Relaxed structures: La2CoSi

One point defect at a time was put into La2CoSi: Si vacancy; Si interstitial. The perfect cell has 28 atoms. Its lattice was held, and the atoms relaxed.

A neutral Si vacancy in La2CoSi (R3m), 28-atom cell, relaxed in r2SCAN:
{"group": "R3", "cell": {"a": 10.804, "c": 23.327}, "sites": [["Co", "3a", 0, 0, 0.4419], ["Co", "9b", 0.0532, 0.2564, 0.109], ["Co", "9b", 0.1423, 0.7127, 0.4437], ["La", "3a", 0, 0, 0.6926], ["La", "3a", 0, 0, 0.8592], ["La", "9b", 0.0419, 0.2386, 0.3595], ["La", "9b", 0.0443, 0.2393, 0.5225], ["La", "9b", 0.1474, 0.7112, 0.8513], ["La", "9b", 0.1496, 0.7122, 0.6996], ["Si", "9b", 0.0462, 0.2314, 0.7746], ["Si", "9b", 0.1407, 0.7057, 0.1072]]}

A neutral Si vacancy in La2CoSi (R3m), 28-atom cell, relaxed in PBEsol:
{"group": "R3", "cell": {"a": 10.687, "c": 22.633}, "sites": [["Co", "3a", 0, 0, 0.5574], ["Co", "9b", 0.0478, 0.8103, 0.2235], ["Co", "9b", 0.1359, 0.4177, 0.5576], ["La", "3a", 0, 0, 0.1403], ["La", "3a", 0, 0, 0.3088], ["La", "9b", 0.0437, 0.8168, 0.9691], ["La", "9b", 0.0445, 0.8156, 0.8133], ["La", "9b", 0.138, 0.4285, 0.3085], ["La", "9b", 0.1383, 0.4264, 0.1424], ["Si", "9b", 0.0409, 0.8078, 0.5591], ["Si", "9b", 0.1472, 0.4327, 0.8925]]}

A neutral Si interstitial in La2CoSi (R3m), 28-atom cell, relaxed in r2SCAN:
{"group": "R3", "cell": {"a": 10.804, "c": 23.327}, "sites": [["Co", "3a", 0, 0, 0.1639], ["Co", "9b", 0.0485, 0.2386, 0.8203], ["Co", "9b", 0.1445, 0.7147, 0.1548], ["La", "3a", 0, 0, 0.41], ["La", "3a", 0, 0, 0.57], ["La", "9b", 0.0467, 0.2367, 0.2367], ["La", "9b", 0.0476, 0.2382, 0.0728], ["La", "9b", 0.1429, 0.7138, 0.4089], ["La", "9b", 0.1444, 0.714, 0.5732], ["Si", "3a", 0, 0, 0.8225], ["Si", "3a", 0, 0, 0.9889], ["Si", "9b", 0.0487, 0.2401, 0.49], ["Si", "9b", 0.1424, 0.7137, 0.8224]]}

A neutral Si interstitial in La2CoSi (R3m), 28-atom cell, relaxed in PBEsol:
{"group": "R3", "cell": {"a": 10.687, "c": 22.633}, "sites": [["Co", "3a", 0, 0, 0.8379], ["Co", "9b", 0.0483, 0.811, 0.512], ["Co", "9b", 0.1442, 0.4285, 0.8467], ["La", "3a", 0, 0, 0.4284], ["La", "3a", 0, 0, 0.592], ["La", "9b", 0.0461, 0.8128, 0.258], ["La", "9b", 0.0477, 0.804, 0.0911], ["La", "9b", 0.1412, 0.4292, 0.4287], ["La", "9b", 0.1419, 0.4264, 0.5961], ["Si", "3a", 0, 0, 0.0142], ["Si", "3a", 0, 0, 0.1713], ["Si", "9b", 0.0466, 0.8101, 0.845], ["Si", "9b", 0.1422, 0.4267, 0.1769]]}
